Relaxed structures: VRu

Shear strain was applied to VRu between [001] and [110]. The strain is the decrease of the right angle between them, in hundredths of a radian. Only the atoms relaxed in the strained cells.

VRu (Pm-3m), relaxed in TPSS (VASP):
{"group": "Pm-3m", "cell": {"a": 2.987}, "sites": [["Ru", "1a", 0, 0, 0], ["V", "1b", 0.5, 0.5, 0.5]]}

VRu (Pm-3m), +1.8% shear strain between [001] and [110], relaxed in r2SCAN (our DFT code):
{"group": "C2/m", "cell": {"a": 4.223, "b": 4.223, "c": 2.986, "beta": 91.03}, "sites": [["Ru", "2a", 0, 0, 0], ["V", "2d", 0, 0.5, 0.5]]}

VRu (Pm-3m), +1.8% shear strain between [001] and [110], relaxed in PBEsol (our DFT code):
{"group": "C2/m", "cell": {"a": 4.201, "b": 4.201, "c": 2.971, "beta": 91.03}, "sites": [["Ru", "2a", 0, 0, 0], ["V", "2d", 0, 0.5, 0.5]]}

VRu (Pm-3m), +1.8% shear strain between [001] and [110], relaxed in PBE (VASP):
{"group": "C2/m", "cell": {"a": 4.249, "b": 4.249, "c": 3.004, "beta": 91.03}, "sites": [["Ru", "2a", 0, 0, 0], ["V", "2d", 0, 0.5, 0.5]]}

VRu (Pm-3m), +1.8% shear strain between [001] and [110], relaxed in TPSS (VASP):
{"group": "C2/m", "cell": {"a": 4.225, "b": 4.225, "c": 2.987, "beta": 91.03}, "sites": [["Ru", "2a", 0, 0, 0], ["V", "2d", 0, 0.5, 0.5]]}

VRu (Pm-3m), +3.6% shear strain between [001] and [110], relaxed in r2SCAN (our DFT code):
{"group": "C2/m", "cell": {"a": 4.224, "b": 4.223, "c": 2.986, "beta": 92.06}, "sites": [["Ru", "2a", 0, 0, 0], ["V", "2d", 0, 0.5, 0.5]]}

VRu (Pm-3m), +3.6% shear strain between [001] and [110], relaxed in PBEsol (our DFT code):
{"group": "C2/m", "cell": {"a": 4.202, "b": 4.201, "c": 2.971, "beta": 92.06}, "sites": [["Ru", "2a", 0, 0, 0], ["V", "2d", 0, 0.5, 0.5]]}

VRu (Pm-3m), +3.6% shear strain between [001] and [110], relaxed in PBE (VASP):
{"group": "C2/m", "cell": {"a": 4.249, "b": 4.249, "c": 3.005, "beta": 92.06}, "sites": [["Ru", "2a", 0, 0, 0], ["V", "2d", 0, 0.5, 0.5]]}

VRu (Pm-3m), +3.6% shear strain between [001] and [110], relaxed in TPSS (VASP):
{"group": "C2/m", "cell": {"a": 4.225, "b": 4.225, "c": 2.988, "beta": 92.06}, "sites": [["Ru", "2a", 0, 0, 0], ["V", "2d", 0, 0.5, 0.5]]}

VRu (Pm-3m), +5.4% shear strain between [001] and [110], relaxed in r2SCAN (our DFT code):
{"group": "C2/m", "cell": {"a": 4.224, "b": 4.223, "c": 2.987, "beta": 93.09}, "sites": [["Ru", "2a", 0, 0, 0], ["V", "2d", 0, 0.5, 0.5]]}

VRu (Pm-3m), +5.4% shear strain between [001] and [110], relaxed in PBEsol (our DFT code):
{"group": "C2/m", "cell": {"a": 4.202, "b": 4.201, "c": 2.972, "beta": 93.09}, "sites": [["Ru", "2a", 0, 0, 0], ["V", "2d", 0, 0.5, 0.5]]}

VRu (Pm-3m), +5.4% shear strain between [001] and [110], relaxed in PBE (VASP):
{"group": "C2/m", "cell": {"a": 4.25, "b": 4.249, "c": 3.005, "beta": 93.09}, "sites": [["Ru", "2a", 0, 0, 0], ["V", "2d", 0, 0.5, 0.5]]}

VRu (Pm-3m), +5.4% shear strain between [001] and [110], relaxed in TPSS (VASP):
{"group": "C2/m", "cell": {"a": 4.226, "b": 4.225, "c": 2.988, "beta": 93.09}, "sites": [["Ru", "2a", 0, 0, 0], ["V", "2d", 0, 0.5, 0.5]]}
